Relaxed structures: GaTe

A uniaxial stress strained GaTe along [1-100]. Positive strain is tensile. The atoms and the rest of the lattice relaxed, so that the only stress is the imposed one.

GaTe (P63/mmc), relaxed in HSE06+D3 (VASP):
{"group": "P6_3/mmc", "cell": {"a": 4.078, "c": 17.25}, "sites": [["Ga", "4f", "1/3", "2/3", 0.1791], ["Te", "4f", "1/3", "2/3", 0.6065]]}

GaTe (P63/mmc), -2.4% uniaxial strain along [1-100], relaxed in r2SCAN+D3(BJ) (our DFT code):
{"group": "Cmcm", "cell": {"a": 4.093, "b": 6.878, "c": 17.079}, "sites": [["Ga", "8f", 0, 0.3342, 0.6791], ["Te", "8f", 0, 0.3292, 0.1046]]}

GaTe (P63/mmc), -2.4% uniaxial strain along [1-100], relaxed in rVV10 (our DFT code):
{"group": "Cmcm", "cell": {"a": 4.189, "b": 7.035, "c": 16.986}, "sites": [["Ga", "8f", 0, 0.3341, 0.6771], ["Te", "8f", 0, 0.3291, 0.1007]]}

GaTe (P63/mmc), -2.4% uniaxial strain along [1-100], relaxed in HSE06+D3 (VASP):
{"group": "Cmcm", "cell": {"a": 4.102, "b": 6.894, "c": 17.322}, "sites": [["Ga", "8f", 0, 0.3341, 0.6795], ["Te", "8f", 0, 0.3293, 0.1062]]}

GaTe (P63/mmc), -1.2% uniaxial strain along [1-100], relaxed in r2SCAN+D3(BJ) (our DFT code):
{"group": "Cmcm", "cell": {"a": 4.08, "b": 6.962, "c": 17.045}, "sites": [["Ga", "8f", 0, 0.3333, 0.6789], ["Te", "8f", 0, 0.3318, 0.1047]]}

GaTe (P63/mmc), -1.2% uniaxial strain along [1-100], relaxed in rVV10 (our DFT code):
{"group": "Cmcm", "cell": {"a": 4.175, "b": 7.121, "c": 16.946}, "sites": [["Ga", "8f", 0, 0.3337, 0.6769], ["Te", "8f", 0, 0.3314, 0.1008]]}

GaTe (P63/mmc), -1.2% uniaxial strain along [1-100], relaxed in HSE06+D3 (VASP):
{"group": "Cmcm", "cell": {"a": 4.089, "b": 6.979, "c": 17.292}, "sites": [["Ga", "8f", 0, 0.3332, 0.6793], ["Te", "8f", 0, 0.3319, 0.1064]]}

GaTe (P63/mmc), +1.2% uniaxial strain along [1-100], relaxed in r2SCAN+D3(BJ) (our DFT code):
{"group": "Cmcm", "cell": {"a": 4.058, "b": 7.131, "c": 16.963}, "sites": [["Ga", "8f", 0, 0.3334, 0.1785], ["Te", "8f", 0, 0.3348, 0.605]]}

GaTe (P63/mmc), +1.2% uniaxial strain along [1-100], relaxed in rVV10 (our DFT code):
{"group": "Cmcm", "cell": {"a": 4.15, "b": 7.294, "c": 16.852}, "sites": [["Ga", "8f", 0, 0.3328, 0.1764], ["Te", "8f", 0, 0.3354, 0.6008]]}

GaTe (P63/mmc), +1.2% uniaxial strain along [1-100], relaxed in HSE06+D3 (VASP):
{"group": "Cmcm", "cell": {"a": 4.068, "b": 7.149, "c": 17.187}, "sites": [["Ga", "8f", 0, 0.3338, 0.1788], ["Te", "8f", 0, 0.3343, 0.6065]]}

GaTe (P63/mmc), +2.4% uniaxial strain along [1-100], relaxed in r2SCAN+D3(BJ) (our DFT code):
{"group": "Cmcm", "cell": {"a": 4.048, "b": 7.216, "c": 16.917}, "sites": [["Ga", "8f", 0, 0.3322, 0.1782], ["Te", "8f", 0, 0.3372, 0.6051]]}

GaTe (P63/mmc), +2.4% uniaxial strain along [1-100], relaxed in rVV10 (our DFT code):
{"group": "Cmcm", "cell": {"a": 4.14, "b": 7.381, "c": 16.798}, "sites": [["Ga", "8f", 0, 0.3322, 0.1761], ["Te", "8f", 0, 0.3372, 0.6009]]}

GaTe (P63/mmc), +2.4% uniaxial strain along [1-100], relaxed in HSE06+D3 (VASP):
{"group": "Cmcm", "cell": {"a": 4.059, "b": 7.233, "c": 17.137}, "sites": [["Ga", "8f", 0, 0.3321, 0.1786], ["Te", "8f", 0, 0.3371, 0.6066]]}

GaTe (P63/mmc), +2.4% uniaxial strain along [1-100], relaxed in LDA (SIESTA):
{"group": "Cmcm", "cell": {"a": 4.026, "b": 7.18, "c": 16.391}, "sites": [["Ga", "8f", 0, 0.3319, 0.1764], ["Te", "8f", 0, 0.3379, 0.5997]]}

GaTe (P63/mmc), +2.4% uniaxial strain along [1-100], other dimensions held, relaxed in r2SCAN+D3(BJ) (our DFT code):
{"group": "Cmcm", "cell": {"a": 4.068, "b": 7.216, "c": 17.006}, "sites": [["Ga", "8f", 0, 0.3318, 0.1785], ["Te", "8f", 0, 0.3371, 0.6059]]}

GaTe (P63/mmc), +2.4% uniaxial strain along [1-100], other dimensions held, relaxed in rVV10 (our DFT code):
{"group": "Cmcm", "cell": {"a": 4.161, "b": 7.381, "c": 16.901}, "sites": [["Ga", "8f", 0, 0.3325, 0.1764], ["Te", "8f", 0, 0.3364, 0.6017]]}

GaTe (P63/mmc), +2.4% uniaxial strain along [1-100], other dimensions held, relaxed in HSE06+D3 (VASP):
{"group": "Cmcm", "cell": {"a": 4.078, "b": 7.233, "c": 17.258}, "sites": [["Ga", "8f", 0, 0.3311, 0.179], ["Te", "8f", 0, 0.3377, 0.6077]]}
